Relaxed structures: BaFeP

Films of BaFeP were cut with (100) or (101) faces. Each has the bulk's composition, and bare surfaces. Indices refer to the conventional cell of the ordered crystal (P4/nmm). The in-plane lattice was held at the bulk's, and all atoms relaxed.

The (100) surface of BaFeP (P4/nmm), 11.4 Å film, relaxed in PBEsol:
18
Lattice="3.802 0 0 0 9.8448 0 0 0 22.505" pbc="T T F"
Ba 1.901 2.302 6.133
P 1.901 9.02 6.439
Fe 0 0.112 6.703
Ba 0 7.179 8.106
Fe 1.901 0.118 8.468
P 0 1.252 8.529
Fe 0 0.018 10.319
P 1.901 8.748 10.28
Ba 1.901 2.898 10.369
Ba 0 6.947 12.136
P 0 1.097 12.225
Fe 1.901 9.826 12.186
P 1.901 8.592 13.976
Fe 0 9.726 14.037
Ba 1.901 2.666 14.399
Fe 1.901 9.733 15.802
P 0 0.825 16.066
Ba 0 7.543 16.372

The (100) surface of BaFeP (P4/nmm), 11.4 Å film, relaxed in r2SCAN:
18
Lattice="3.8353 0 0 0 10.099 0 0 0 22.505" pbc="T T F"
Ba 1.918 2.403 6.122
P 1.918 9.337 6.398
Fe 0 0.14 6.692
Ba 0 7.405 8.045
Fe 1.918 0.137 8.455
P 0 1.262 8.524
Fe 0 0.023 10.316
P 1.918 9.019 10.267
Ba 1.918 2.96 10.375
Ba 0 7.139 12.13
P 0 1.08 12.238
Fe 1.918 10.076 12.189
P 1.918 8.837 13.981
Fe 0 9.962 14.05
Ba 1.918 2.694 14.46
Fe 1.918 9.959 15.813
P 0 0.762 16.107
Ba 0 7.696 16.384

The (101) surface of BaFeP (P4/nmm), 10.6 Å film, spin-polarized, relaxed in PBEsol:
18
Lattice="10.5534 0 0 0 3.802 0 0 0 22.6584" pbc="T T F"
P 9.405 0 6.624
Fe 10.168 1.901 7.27
Ba 7.089 1.901 7.398
Ba 1.919 0 7.64
Fe 9.472 0 8.858
P 10.469 1.901 9.406
P 7.591 0 9.98
Fe 8.581 1.901 10.497
Ba 5.156 1.901 10.867
Ba 0.594 0 11.791
Fe 7.723 0 12.161
P 8.712 1.901 12.678
P 5.835 0 13.253
Fe 6.832 1.901 13.8
Ba 3.831 1.901 15.019
Ba 9.215 0 15.26
Fe 6.136 0 15.389
P 6.899 1.901 16.035
